Relaxed structures: CuIn2BiSe2

In CuIn2BiSe2, every Cu atom was replaced by Li, Ag or Au. Each began in the structure of CuIn2BiSe2, and the atoms and the lattice relaxed within its symmetry.

CuIn2BiSe2 (I-4m2), relaxed in LDA (SIESTA):
{"group": "I-4m2", "cell": {"a": 4.369, "c": 17.583}, "sites": [["Bi", "2c", 0, 0.5, 0.25], ["Cu", "2a", 0, 0, 0], ["In", "4e", 0, 0, 0.3517], ["Se", "4f", 0, 0.5, 0.5616]]}

LiIn2BiSe2 (I-4m2), relaxed in r2SCAN+SOC (our DFT code):
{"group": "I-4m2", "cell": {"a": 4.454, "c": 18.236}, "sites": [["Bi", "2c", 0, 0.5, 0.25], ["In", "4e", 0, 0, 0.3487], ["Li", "2a", 0, 0, 0], ["Se", "4f", 0, 0.5, 0.5706]]}

LiIn2BiSe2 (I-4m2), relaxed in HSE06 (our DFT code):
{"group": "I-4m2", "cell": {"a": 4.445, "c": 18.244}, "sites": [["Bi", "2c", 0, 0.5, 0.25], ["In", "4e", 0, 0, 0.3476], ["Li", "2a", 0, 0, 0], ["Se", "4f", 0, 0.5, 0.5716]]}

LiIn2BiSe2 (I-4m2), relaxed in LDA (SIESTA):
{"group": "I-4m2", "cell": {"a": 4.446, "c": 17.367}, "sites": [["Bi", "2c", 0, 0.5, 0.25], ["In", "4e", 0, 0, 0.3509], ["Li", "2a", 0, 0, 0], ["Se", "4f", 0, 0.5, 0.5651]]}

AgIn2BiSe2 (I-4m2), relaxed in PBEsol (our DFT code):
{"group": "I-4m2", "cell": {"a": 4.459, "c": 18.495}, "sites": [["Ag", "2a", 0, 0, 0], ["Bi", "2c", 0, 0.5, 0.25], ["In", "4e", 0, 0, 0.346], ["Se", "4f", 0, 0.5, 0.574]]}

AgIn2BiSe2 (I-4m2), relaxed in r2SCAN+SOC (our DFT code):
{"group": "I-4m2", "cell": {"a": 4.477, "c": 18.841}, "sites": [["Ag", "2a", 0, 0, 0], ["Bi", "2c", 0, 0.5, 0.25], ["In", "4e", 0, 0, 0.3453], ["Se", "4f", 0, 0.5, 0.5767]]}

AgIn2BiSe2 (I-4m2), relaxed in HSE06 (our DFT code):
{"group": "I-4m2", "cell": {"a": 4.472, "c": 18.907}, "sites": [["Ag", "2a", 0, 0, 0], ["Bi", "2c", 0, 0.5, 0.25], ["In", "4e", 0, 0, 0.3438], ["Se", "4f", 0, 0.5, 0.5786]]}

AgIn2BiSe2 (I-4m2), relaxed in LDA (SIESTA):
{"group": "I-4m2", "cell": {"a": 4.461, "c": 18.221}, "sites": [["Ag", "2a", 0, 0, 0], ["Bi", "2c", 0, 0.5, 0.25], ["In", "4e", 0, 0, 0.3458], ["Se", "4f", 0, 0.5, 0.5735]]}

AuIn2BiSe2 (I-4m2), unstable to distortion according to a learned potential, relaxed in PBEsol (our DFT code) (doubtful: two programs disagree under PBEsol):
{"group": "I-4m2", "cell": {"a": 4.478, "c": 18.234}, "sites": [["Au", "2a", 0, 0, 0], ["Bi", "2c", 0, 0.5, 0.25], ["In", "4e", 0, 0, 0.3471], ["Se", "4f", 0, 0.5, 0.5711]]}

AuIn2BiSe2 (I-4m2), unstable to distortion according to a learned potential, relaxed in r2SCAN+SOC (our DFT code):
{"group": "I-4m2", "cell": {"a": 4.493, "c": 18.451}, "sites": [["Au", "2a", 0, 0, 0], ["Bi", "2c", 0, 0.5, 0.25], ["In", "4e", 0, 0, 0.3471], ["Se", "4f", 0, 0.5, 0.5725]]}

AuIn2BiSe2 (I-4m2), unstable to distortion according to a learned potential, relaxed in HSE06 (our DFT code):
{"group": "I-4m2", "cell": {"a": 4.479, "c": 18.559}, "sites": [["Au", "2a", 0, 0, 0], ["Bi", "2c", 0, 0.5, 0.25], ["In", "4e", 0, 0, 0.3455], ["Se", "4f", 0, 0.5, 0.5748]]}

AuIn2BiSe2 (I-4m2), unstable to distortion according to a learned potential, relaxed in LDA (SIESTA):
{"group": "I-4m2", "cell": {"a": 4.49, "c": 18.016}, "sites": [["Au", "2a", 0, 0, 0], ["Bi", "2c", 0, 0.5, 0.25], ["In", "4e", 0, 0, 0.3464], ["Se", "4f", 0, 0.5, 0.5719]]}
